Relaxed structures: NbC

In strained NbC, one C atom in 16 was replaced by B, N or P. All runs used one cell of 32 atoms, in which the atoms and the lattice normal to the strained plane relaxed.

NbC (I4/mmm), under +1.6% of biaxial strain in the (001) plane, relaxed in PBEsol (VASP):
{"group": "I4/mmm", "cell": {"a": 3.196, "c": 4.424}, "sites": [["C", "2b", 0, 0, 0.5], ["Nb", "2a", 0, 0, 0]]}

B substituting for C in NbC (I4/mmm), under +1.6% of biaxial strain in the (001) plane, 1 in 16, relaxed in PBEsol (VASP):
{"group": "I4/mmm", "cell": {"a": 9.039, "c": 8.861}, "sites": [["B", "2b", 0, 0, 0.5], ["C", "2a", 0, 0, 0], ["C", "4c", 0, 0.5, 0], ["C", "8h", 0.2498, 0.2498, 0], ["C", "16n", 0, 0.2501, 0.2499], ["Nb", "4d", 0, 0.5, 0.25], ["Nb", "4e", 0, 0, 0.2471], ["Nb", "8f", 0.25, 0.25, 0.25], ["Nb", "8i", 0, 0.2502, 0], ["Nb", "8j", 0, 0.2526, 0.5]]}

N substituting for C in NbC (I4/mmm), under +1.6% of biaxial strain in the (001) plane, 1 in 16, relaxed in PBEsol (VASP):
{"group": "I4/mmm", "cell": {"a": 9.039, "c": 8.847}, "sites": [["C", "2a", 0, 0, 0], ["C", "4c", 0, 0.5, 0], ["C", "8h", 0.2495, 0.2495, 0.5], ["C", "16n", 0, 0.2494, 0.2506], ["N", "2b", 0, 0, 0.5], ["Nb", "4d", 0, 0.5, 0.25], ["Nb", "4e", 0, 0, 0.2458], ["Nb", "8f", 0.25, 0.25, 0.25], ["Nb", "8i", 0, 0.249, 0], ["Nb", "8j", 0, 0.2582, 0.5]]}

P substituting for C in NbC (I4/mmm), under +1.6% of biaxial strain in the (001) plane, 1 in 16, relaxed in PBEsol (VASP):
{"group": "I4/mmm", "cell": {"a": 9.039, "c": 8.963}, "sites": [["C", "2a", 0, 0, 0], ["C", "4c", 0, 0.5, 0], ["C", "8h", 0.2499, 0.2499, 0], ["C", "16n", 0, 0.2502, 0.2498], ["Nb", "4d", 0, 0.5, 0.25], ["Nb", "4e", 0, 0, 0.2314], ["Nb", "8f", 0.25, 0.25, 0.25], ["Nb", "8i", 0, 0.2501, 0], ["Nb", "8j", 0, 0.2689, 0.5], ["P", "2b", 0, 0, 0.5]]}
